Computed properties of Mg3ZnCd2Cl6 (C2/m)

This crystal was built from MgHgCl2 (C2/m) by replacing Hg by Cd, then replacing 33.3% of the Cd by Zn in an ordered pattern.

Method
We optimised the atoms and lattice with plane-wave HSE06 in our DFT code, keeping the symmetry. For comparison we relaxed it with r2SCAN (our DFT code), the machine-learned potential PET-OMat-S and PBEsol (our DFT code).

Computing times, on virtual CPUs of a shared AMD EPYC server
Method | k-points | One run
HSE06 (our DFT code) | 5×5×3 | 82 s on 4 CPUs
HSE06 (VASP) | 3×3×2 | not given
PBEsol (our DFT code) | 5×5×3 | 35 s on 1 CPU
r2SCAN (our DFT code) | 5×5×3 | 78 s on 1 CPU
LAK (VASP) | 5×5×3 | not given
HSE03 (VASP) | 3×3×2 | not given
PET-OMat-S | n/a | under 1 s on 1 CPU
One run is the wall time to compute the 12-atom cell from scratch, at fixed geometry with those k-points, plus any analysis of its bands, orbitals and charges, which differs between methods. Semilocal runs correct the energies, forces and stresses of HSE06 (VASP) for a coarse k-mesh, and a single run's time leaves them out.

Properties
Property | HSE06 | r2SCAN | PET-OMat-S | PBEsol
Band gap (eV) | 0.47 | 0.34 | n/a | 0.18
Formation energy (eV/atom) | −1.326 | −1.401 | −1.377 | −1.215
Volume per atom (Å³) | 30.09 | 26.99 | 31.35 | 26.02
Bulk modulus (GPa) | n/a | n/a | 5 | n/a
Harmonic-mean hole mass (m_e) | n/a | 0.29 | n/a | n/a

In HSE06 the gap is indirect; the valence edge is mainly Cd s. In VASP, HSE06 gives a band gap of 0.55 eV.

Stability
At 0 K, PBEsol finds it unstable, with imaginary vibration at the zone centre (down to 37i cm⁻¹).

Structure
data_Mg3ZnCd2Cl6
_symmetry_space_group_name_H-M 'C2/m'
_symmetry_Int_Tables_number 12
_cell_length_a 6.264
_cell_length_b 10.85
_cell_length_c 10.828
_cell_angle_alpha 90
_cell_angle_beta 101.11
_cell_angle_gamma 90
loop_
_atom_site_label
_atom_site_fract_x
_atom_site_fract_y
_atom_site_fract_z
Mg1 0 0.1667 0
Mg2 0 0.5 0
Cl1 0.2097 0.3333 0.1291
Cl2 0.2097 0 0.1291
Zn1 0 0 0.5
Cd1 0 0.3333 0.5

Mg has 6 Cl at 2.50 Å.